Relaxed structures: Co3Pd2

The amount of In in Co3Pd2 was varied, by putting it in place of one Pd atom in cells of 40 and 10 atoms. In each cell the atoms and the lattice relaxed.

Co3Pd2 (P63/mmc), spin-polarized, relaxed in PBEsol (our DFT code):
{"group": "P6_3/mmc", "cell": {"a": 2.619, "c": 20.752}, "sites": [["Co", "2c", "1/3", "2/3", 0.25], ["Co", "4f", "1/3", "2/3", 0.0447], ["Pd", "4f", "1/3", "2/3", 0.6478]]}

Co3Pd2 (P63/mmc), spin-polarized, relaxed in AM05 (VASP):
{"group": "P6_3/mmc", "cell": {"a": 2.613, "c": 20.704}, "sites": [["Co", "2c", "1/3", "2/3", 0.25], ["Co", "4f", "1/3", "2/3", 0.0448], ["Pd", "4f", "1/3", "2/3", 0.6478]]}

Co3Pd2 (P63/mmc), spin-polarized, relaxed in HSEsol (our DFT code):
{"group": "P6_3/mmc", "cell": {"a": 2.677, "c": 20.823}, "sites": [["Co", "2c", "1/3", "2/3", 0.25], ["Co", "4f", "1/3", "2/3", 0.0445], ["Pd", "4f", "1/3", "2/3", 0.6473]]}

Co3Pd2 (P63/mmc), spin-polarized, relaxed in HSE06 (our DFT code):
{"group": "P6_3/mmc", "cell": {"a": 2.713, "c": 21.097}, "sites": [["Co", "2c", "1/3", "2/3", 0.25], ["Co", "4f", "1/3", "2/3", 0.0447], ["Pd", "4f", "1/3", "2/3", 0.6474]]}

Co3Pd2 (P63/mmc), spin-polarized, relaxed in LDA (SIESTA):
{"group": "P6_3/mmc", "cell": {"a": 2.592, "c": 20.518}, "sites": [["Co", "2c", "1/3", "2/3", 0.25], ["Co", "4f", "1/3", "2/3", 0.0445], ["Pd", "4f", "1/3", "2/3", 0.6477]]}

In substituting for Pd in Co3Pd2 (P63/mmc), 6.25% In, spin-polarized, relaxed in r2SCAN (our DFT code):
{"group": "P3m1", "cell": {"a": 5.286, "c": 21.174}, "sites": [["Co", "1a", 0, 0, 0.0463], ["Co", "1a", 0, 0, 0.2508], ["Co", "1a", 0, 0, 0.455], ["Co", "1c", "2/3", "1/3", 0.5429], ["Co", "1c", "2/3", "1/3", 0.7487], ["Co", "1c", "2/3", "1/3", 0.9575], ["Co", "3d", 0.0001, 0.5001, 0.4551], ["Co", "3d", 0.1662, 0.3324, 0.5428], ["Co", "3d", 0.1689, 0.3378, 0.9592], ["Co", "3d", 0.1711, 0.3423, 0.7463], ["Co", "3d", 0.5001, 0.0002, 0.2508], ["Co", "3d", 0.5008, 0.0015, 0.0464], ["In", "1a", 0, 0, 0.8518], ["Pd", "1a", 0, 0, 0.6457], ["Pd", "1c", "2/3", "1/3", 0.1486], ["Pd", "1c", "2/3", "1/3", 0.3532], ["Pd", "3d", 0.1667, 0.3334, 0.3531], ["Pd", "3d", 0.1667, 0.3334, 0.1484], ["Pd", "3d", 0.5001, 0.0003, 0.8533], ["Pd", "3d", 0.5002, 0.0003, 0.6444]]}

In substituting for Pd in Co3Pd2 (P63/mmc), 6.25% In, spin-polarized, relaxed in PBEsol (our DFT code):
{"group": "P3m1", "cell": {"a": 5.247, "c": 20.87}, "sites": [["Co", "1a", 0, 0, 0.0463], ["Co", "1a", 0, 0, 0.2506], ["Co", "1a", 0, 0, 0.4546], ["Co", "1c", "2/3", "1/3", 0.5433], ["Co", "1c", "2/3", "1/3", 0.7484], ["Co", "1c", "2/3", "1/3", 0.957], ["Co", "3d", 0.0001, 0.5001, 0.2507], ["Co", "3d", 0.0003, 0.5001, 0.4546], ["Co", "3d", 0.1662, 0.3323, 0.5435], ["Co", "3d", 0.1692, 0.3384, 0.9586], ["Co", "3d", 0.1726, 0.3452, 0.7466], ["Co", "3d", 0.501, 0.002, 0.0468], ["In", "1a", 0, 0, 0.8515], ["Pd", "1a", 0, 0, 0.6473], ["Pd", "1c", "2/3", "1/3", 0.1494], ["Pd", "1c", "2/3", "1/3", 0.3522], ["Pd", "3d", 0.1667, 0.3334, 0.1491], ["Pd", "3d", 0.1667, 0.3334, 0.3522], ["Pd", "3d", 0.5003, 0.0007, 0.6455], ["Pd", "3d", 0.5004, 0.0007, 0.8523]]}

In substituting for Pd in Co3Pd2 (P63/mmc), 25% In, spin-polarized, relaxed in r2SCAN (our DFT code) (doubtful):
10
Lattice="2.7014 0 0 -1.3507 2.3395 0 0 0 21.0821" pbc="T T T"
Co 0 1.56 1.052
Pd 1.351 0.78 3.182
Co 0 1.56 5.312
Pd 1.351 0.78 7.444
Co 0 1.56 9.57
Co 1.351 0.78 11.397
Pd 0 1.56 13.518
Co 1.351 0.78 15.637
In 0 1.56 17.998
Co 1.351 0.78 20.301

In substituting for Pd in Co3Pd2 (P63/mmc), 25% In, spin-polarized, relaxed in PBEsol (our DFT code):
10
Lattice="2.6779 0 0 -1.339 2.3192 0 0 0 20.7139" pbc="T T T"
Co 0 1.546 1.018
Pd 1.339 0.773 3.118
Co 0 1.546 5.208
Pd 1.339 0.773 7.294
Co 0 1.546 9.404
Co 1.339 0.773 11.228
Pd 0 1.546 13.333
Co 1.339 0.773 15.409
In 0 1.546 17.648
Co 1.339 0.773 19.909

In substituting for Pd in Co3Pd2 (P63/mmc), 25% In, spin-polarized, relaxed in AM05 (VASP):
10
Lattice="2.673 0 0 -1.3365 2.3149 0 0 0 20.6724" pbc="T T T"
Co 0 1.543 1.018
Pd 1.337 0.772 3.112
Co 0 1.543 5.198
Pd 1.337 0.772 7.28
Co 0 1.543 9.383
Co 1.337 0.772 11.207
Pd 0 1.543 13.306
Co 1.337 0.772 15.375
In 0 1.543 17.612
Co 1.337 0.772 19.871

In substituting for Pd in Co3Pd2 (P63/mmc), 25% In, spin-polarized, relaxed in LDA (SIESTA):
10
Lattice="2.6532 0 0 -1.3266 2.2977 0 0 0 20.4578" pbc="T T T"
Co 0 1.532 1.004
Pd 1.327 0.766 3.079
Co 0 1.532 5.144
Pd 1.327 0.766 7.206
Co 0 1.532 9.29
Co 1.327 0.766 11.087
Pd 0 1.532 13.166
Co 1.327 0.766 15.219
In 0 1.532 17.429
Co 1.327 0.766 19.665
